Relaxed structures: La3P2

Films of La3P2 with (11-20) faces were cut to different thicknesses. Each has the bulk's composition, and bare surfaces. The in-plane lattice was held at the bulk's, and all atoms relaxed.

The (11-20) surface of La3P2 (R-3m), 4.1 Å film, relaxed in r2SCAN:
10
Lattice="10.8608 0.0013 0 -1.639 7.1194 0 0 0 15.0716" pbc="T T F"
La 3.362 1.506 6.602
La -0.819 3.56 6.614
La 5.86 5.614 6.602
P 8.706 0.997 6.885
P 0.516 6.124 6.885
P 1.335 2.564 8.187
P 7.886 4.556 8.187
La 0 0 8.458
La 6.68 2.055 8.469
La 2.542 5.066 8.469

The (11-20) surface of La3P2 (R-3m), 4.1 Å film, relaxed in PBEsol:
10
Lattice="10.6638 0.0001 0 -1.61 6.9938 0 0 0 15.0716" pbc="T T F"
La 3.323 1.488 6.586
La -0.805 3.497 6.612
La 5.73 5.506 6.586
P 8.529 0.975 6.905
P 0.525 6.018 6.905
P 1.33 2.522 8.167
P 7.724 4.472 8.167
La 0 0 8.46
La 6.535 2.009 8.486
La 2.518 4.984 8.486

The (11-20) surface of La3P2 (R-3m), 6.2 Å film, relaxed in r2SCAN:
15
Lattice="10.8608 0.0013 0 -1.639 7.1194 0 0 0 17.1433" pbc="T T F"
P 8.77 0.882 6.479
P 0.451 6.238 6.479
La -0.819 3.56 6.568
La 3.023 1.695 6.705
La 6.199 5.426 6.705
La 0 0 8.572
La 7.014 1.629 8.572
P 1.122 2.752 8.572
P 8.1 4.369 8.572
La 2.208 5.491 8.572
La 3.023 1.695 10.438
La 6.199 5.426 10.438
La -0.819 3.56 10.575
P 8.77 0.882 10.664
P 0.451 6.238 10.664

The (11-20) surface of La3P2 (R-3m), 6.2 Å film, relaxed in PBEsol:
15
Lattice="10.6638 0.0001 0 -1.61 6.9938 0 0 0 17.1433" pbc="T T F"
P 8.61 0.844 6.512
P 0.443 6.15 6.512
La -0.805 3.497 6.583
La 2.976 1.705 6.73
La 6.077 5.289 6.73
La 0 0 8.572
La 6.865 1.584 8.572
P 1.098 2.718 8.572
P 7.956 4.276 8.572
La 2.189 5.41 8.572
La 2.976 1.705 10.413
La 6.077 5.289 10.413
P 8.61 0.844 10.631
La -0.805 3.497 10.56
P 0.443 6.15 10.631

The (11-20) surface of La3P2 (R-3m), 8.3 Å film, relaxed in r2SCAN:
20
Lattice="10.8608 0.0013 0 -1.639 7.1194 0 0 0 19.2149" pbc="T T F"
P 8.753 0.923 6.566
La 3.101 1.62 6.607
La -0.819 3.56 6.594
La 6.121 5.501 6.607
P 0.468 6.197 6.566
P 1.206 2.747 8.448
P 8.016 4.374 8.448
La 0 0 8.53
La 6.914 1.63 8.653
La 2.307 5.491 8.653
La 3.127 1.931 10.562
La 6.095 5.19 10.562
La -0.819 3.56 10.685
P 8.835 0.814 10.767
P 0.386 6.307 10.767
La 0 0 12.621
La 6.94 1.941 12.608
P 1.288 2.638 12.648
P 7.934 4.483 12.648
La 2.282 5.179 12.608

The (11-20) surface of La3P2 (R-3m), 8.3 Å film, relaxed in PBEsol:
20
Lattice="10.6638 0.0001 0 -1.61 6.9938 0 0 0 19.2149" pbc="T T F"
P 8.576 0.887 6.569
La -0.805 3.497 6.618
P 0.477 6.107 6.569
La 3.033 1.642 6.662
La 6.021 5.351 6.662
P 1.169 2.714 8.491
P 7.885 4.28 8.491
La 0 0 8.554
La 6.816 1.583 8.663
La 2.237 5.411 8.663
La 3.042 1.914 10.552
La 6.011 5.079 10.552
P 8.69 0.783 10.724
La -0.805 3.497 10.661
P 0.364 6.211 10.724
La 0 0 12.597
La 6.826 1.855 12.552
P 1.282 2.61 12.646
P 7.771 4.384 12.646
La 2.228 5.139 12.552
